Relaxed structures: Al2PAs

One point defect at a time was put into Al2PAs: Al vacancy (next to 1 As and 3 P); P-on-As antisite. The perfect cell has 52 atoms. Its lattice was held, and the atoms relaxed.

A neutral Al vacancy (next to 1 As and 3 P) in Al2PAs (R3m), 52-atom cell, relaxed in PBE (VASP):
{"group": "R3", "cell": {"a": 14.319, "c": 19.464}, "sites": [["Al", "3a", 0, 0, 0.8432], ["Al", "9b", 0.0255, 0.434, 0.0148], ["Al", "9b", 0.0262, 0.4364, 0.5096], ["Al", "9b", 0.0488, 0.8746, 0.1819], ["Al", "9b", 0.0496, 0.8708, 0.6807], ["Al", "9b", 0.103, 0.7441, 0.5089], ["Al", "9b", 0.1038, 0.7456, 0.0172], ["Al", "9b", 0.1771, 0.0505, 0.5037], ["Al", "9b", 0.179, 0.0508, 0.0168], ["As", "3a", 0, 0, 0.2427], ["As", "9b", 0.0247, 0.4358, 0.8864], ["As", "9b", 0.0512, 0.8725, 0.5528], ["As", "9b", 0.1015, 0.7444, 0.8892], ["As", "9b", 0.1793, 0.0514, 0.8889], ["P", "3a", 0, 0, 0.7202], ["P", "9b", 0.0266, 0.4383, 0.387], ["P", "9b", 0.0498, 0.8733, 0.0583], ["P", "9b", 0.1031, 0.7445, 0.3864], ["P", "9b", 0.1797, 0.0512, 0.3823]]}

A neutral P-on-As antisite in Al2PAs (R3m), 52-atom cell, relaxed in PBE (VASP):
{"group": "R3", "cell": {"a": 14.319, "c": 19.464}, "sites": [["Al", "3a", 0, 0, 0.3453], ["Al", "3a", 0, 0, 0.8435], ["Al", "9b", 0.0255, 0.4359, 0.0152], ["Al", "9b", 0.0259, 0.4355, 0.5103], ["Al", "9b", 0.0496, 0.875, 0.1783], ["Al", "9b", 0.0514, 0.8719, 0.682], ["Al", "9b", 0.1016, 0.7427, 0.5101], ["Al", "9b", 0.1026, 0.7442, 0.0159], ["Al", "9b", 0.1793, 0.0512, 0.0156], ["Al", "9b", 0.1796, 0.0519, 0.5094], ["As", "9b", 0.0264, 0.4371, 0.8878], ["As", "9b", 0.0518, 0.8722, 0.5546], ["As", "9b", 0.1038, 0.7438, 0.8884], ["As", "9b", 0.1797, 0.052, 0.8883], ["P", "3a", 0, 0, 0.2215], ["P", "3a", 0, 0, 0.7209], ["P", "9b", 0.0257, 0.4358, 0.3876], ["P", "9b", 0.051, 0.8723, 0.0553], ["P", "9b", 0.1023, 0.7433, 0.3875], ["P", "9b", 0.1788, 0.051, 0.3866]]}
